Relaxed structures: AgAuS2

In AgAuS2, every S atom was replaced by Se or Te. Each began in the structure of AgAuS2, and the atoms and the lattice relaxed within its symmetry.

AgAuS2 (C2/m), relaxed in vdW-DF3-opt1 (Quantum ESPRESSO):
{"group": "C2/m", "cell": {"a": 7.48, "b": 3.548, "c": 6.538, "beta": 113.74}, "sites": [["Ag", "2a", 0, 0, 0], ["Au", "2d", 0, 0.5, 0.5], ["S", "4i", 0.1676, 0, 0.7491]]}

AgAuS2 (C2/m), relaxed in LDA (VASP):
{"group": "C2/m", "cell": {"a": 7.268, "b": 3.516, "c": 6.512, "beta": 115.14}, "sites": [["Ag", "2a", 0, 0, 0], ["Au", "2d", 0, 0.5, 0.5], ["S", "4i", 0.1699, 0, 0.7536]]}

AgAuS2 (C2/m), relaxed in r2SCAN+SOC (our DFT code):
{"group": "C2/m", "cell": {"a": 7.925, "b": 3.515, "c": 6.534, "beta": 111.62}, "sites": [["Ag", "2a", 0, 0, 0], ["Au", "2d", 0, 0.5, 0.5], ["S", "4i", 0.1531, 0, 0.7399]]}

AgAuS2 (C2/m), relaxed in HISS (our DFT code):
{"group": "C2/m", "cell": {"a": 8.319, "b": 3.483, "c": 6.546, "beta": 110.13}, "sites": [["Ag", "2a", 0, 0, 0], ["Au", "2d", 0, 0.5, 0.5], ["S", "4i", 0.1398, 0, 0.7324]]}

AgAuS2 (C2/m), relaxed in vdW-DF (SIESTA) (doubtful: it relaxed to a cell whose proportions differ from the given one's by over 8%):
{"group": "C2/m", "cell": {"a": 8.452, "b": 3.618, "c": 6.46, "beta": 108.61}, "sites": [["Ag", "2a", 0, 0, 0], ["Au", "2d", 0, 0.5, 0.5], ["S", "4i", 0.1568, 0, 0.7337]]}

AgAuSe2 (C2/m), relaxed in PBEsol (our DFT code):
{"group": "C2/m", "cell": {"a": 7.697, "b": 3.726, "c": 6.705, "beta": 114.72}, "sites": [["Ag", "2a", 0, 0, 0], ["Au", "2d", 0, 0.5, 0.5], ["Se", "4i", 0.1762, 0, 0.7543]]}

AgAuSe2 (C2/m), relaxed in vdW-DF3-opt1 (Quantum ESPRESSO):
{"group": "C2/m", "cell": {"a": 7.681, "b": 3.743, "c": 6.704, "beta": 113.63}, "sites": [["Ag", "2a", 0, 0, 0], ["Au", "2d", 0, 0.5, 0.5], ["Se", "4i", 0.1788, 0, 0.7515]]}

AgAuSe2 (C2/m), relaxed in r2SCAN+SOC (our DFT code):
{"group": "C2/m", "cell": {"a": 8.069, "b": 3.709, "c": 6.746, "beta": 112.73}, "sites": [["Ag", "2a", 0, 0, 0], ["Au", "2d", 0, 0.5, 0.5], ["Se", "4i", 0.1657, 0, 0.7452]]}

AgAuSe2 (C2/m), relaxed in HISS (our DFT code) (doubtful: it relaxed to a cell whose proportions differ from the given one's by over 8%):
{"group": "C2/m", "cell": {"a": 8.553, "b": 3.675, "c": 6.666, "beta": 110.69}, "sites": [["Ag", "2a", 0, 0, 0], ["Au", "2d", 0, 0.5, 0.5], ["Se", "4i", 0.1522, 0, 0.7362]]}

AgAuSe2 (C2/m), relaxed in vdW-DF (SIESTA) (doubtful: it relaxed to a cell whose proportions differ from the given one's by over 8%):
{"group": "C2/m", "cell": {"a": 8.736, "b": 3.844, "c": 6.732, "beta": 109.99}, "sites": [["Ag", "2a", 0, 0, 0], ["Au", "2d", 0, 0.5, 0.5], ["Se", "4i", 0.1659, 0, 0.7405]]}

AgAuTe2 (C2/m), relaxed in PBEsol (our DFT code):
{"group": "C2/m", "cell": {"a": 7.89, "b": 4.028, "c": 6.999, "beta": 114.05}, "sites": [["Ag", "2a", 0, 0, 0], ["Au", "2d", 0, 0.5, 0.5], ["Te", "4i", 0.1889, 0, 0.7541]]}

AgAuTe2 (C2/m), relaxed in vdW-DF3-opt1 (Quantum ESPRESSO):
{"group": "C2/m", "cell": {"a": 7.874, "b": 4.063, "c": 7.023, "beta": 113.35}, "sites": [["Ag", "2a", 0, 0, 0], ["Au", "2d", 0, 0.5, 0.5], ["Te", "4i", 0.193, 0, 0.7528]]}

AgAuTe2 (C2/m), relaxed in LDA (VASP):
{"group": "C2/m", "cell": {"a": 7.64, "b": 4.0, "c": 6.941, "beta": 113.3}, "sites": [["Ag", "2a", 0, 0, 0], ["Au", "2d", 0, 0.5, 0.5], ["Te", "4i", 0.1959, 0, 0.7534]]}

AgAuTe2 (C2/m), relaxed in r2SCAN+SOC (our DFT code):
{"group": "C2/m", "cell": {"a": 8.36, "b": 4.034, "c": 7.118, "beta": 113.61}, "sites": [["Ag", "2a", 0, 0, 0], ["Au", "2d", 0, 0.5, 0.5], ["Te", "4i", 0.1737, 0, 0.7479]]}

AgAuTe2 (C2/m), relaxed in HISS (our DFT code) (doubtful: it relaxed to a cell whose proportions differ from the given one's by over 8%):
{"group": "C2/m", "cell": {"a": 8.822, "b": 4.027, "c": 6.99, "beta": 112.82}, "sites": [["Ag", "2a", 0, 0, 0], ["Au", "2d", 0, 0.5, 0.5], ["Te", "4i", 0.1621, 0, 0.742]]}

AgAuTe2 (C2/m), relaxed in vdW-DF (SIESTA):
{"group": "C2/m", "cell": {"a": 8.791, "b": 4.199, "c": 7.219, "beta": 111.71}, "sites": [["Ag", "2a", 0, 0, 0], ["Au", "2d", 0, 0.5, 0.5], ["Te", "4i", 0.1749, 0, 0.745]]}

AgAuSe2 (C2/m), held on the lattice of AgAuS2, relaxed in r2SCAN (our DFT code):
{"group": "C2/m", "cell": {"a": 7.866, "b": 3.525, "c": 6.555, "beta": 112.03}, "sites": [["Ag", "2a", 0, 0, 0], ["Au", "2d", 0, 0.5, 0.5], ["Se", "4i", 0.184, 0, 0.7512]]}

AgAuSe2 (C2/m), held on the lattice of AgAuS2, relaxed in PBEsol (our DFT code):
{"group": "C2/m", "cell": {"a": 7.497, "b": 3.53, "c": 6.545, "beta": 114.86}, "sites": [["Ag", "2a", 0, 0, 0], ["Au", "2d", 0, 0.5, 0.5], ["Se", "4i", 0.1942, 0, 0.7618]]}

AgAuSe2 (C2/m), held on the lattice of AgAuS2, relaxed in vdW-DF3-opt1 (Quantum ESPRESSO):
{"group": "C2/m", "cell": {"a": 7.48, "b": 3.548, "c": 6.539, "beta": 113.77}, "sites": [["Ag", "2a", 0, 0, 0], ["Au", "2d", 0, 0.5, 0.5], ["Se", "4i", 0.1965, 0, 0.7588]]}

AgAuSe2 (C2/m), held on the lattice of AgAuS2, relaxed in r2SCAN+SOC (our DFT code):
{"group": "C2/m", "cell": {"a": 7.924, "b": 3.515, "c": 6.535, "beta": 111.63}, "sites": [["Ag", "2a", 0, 0, 0], ["Au", "2d", 0, 0.5, 0.5], ["Se", "4i", 0.1824, 0, 0.7497]]}

AgAuSe2 (C2/m), held on the lattice of AgAuS2, relaxed in HISS (our DFT code):
{"group": "C2/m", "cell": {"a": 8.313, "b": 3.483, "c": 6.545, "beta": 110.1}, "sites": [["Ag", "2a", 0, 0, 0], ["Au", "2d", 0, 0.5, 0.5], ["Se", "4i", 0.1678, 0, 0.7421]]}

AgAuSe2 (C2/m), held on the lattice of AgAuS2, relaxed in vdW-DF (SIESTA) (doubtful: it relaxed to a cell whose proportions differ from the given one's by over 8%):
{"group": "C2/m", "cell": {"a": 8.452, "b": 3.618, "c": 6.459, "beta": 108.63}, "sites": [["Ag", "2a", 0, 0, 0], ["Au", "2d", 0, 0.5, 0.5], ["Se", "4i", 0.185, 0, 0.7442]]}
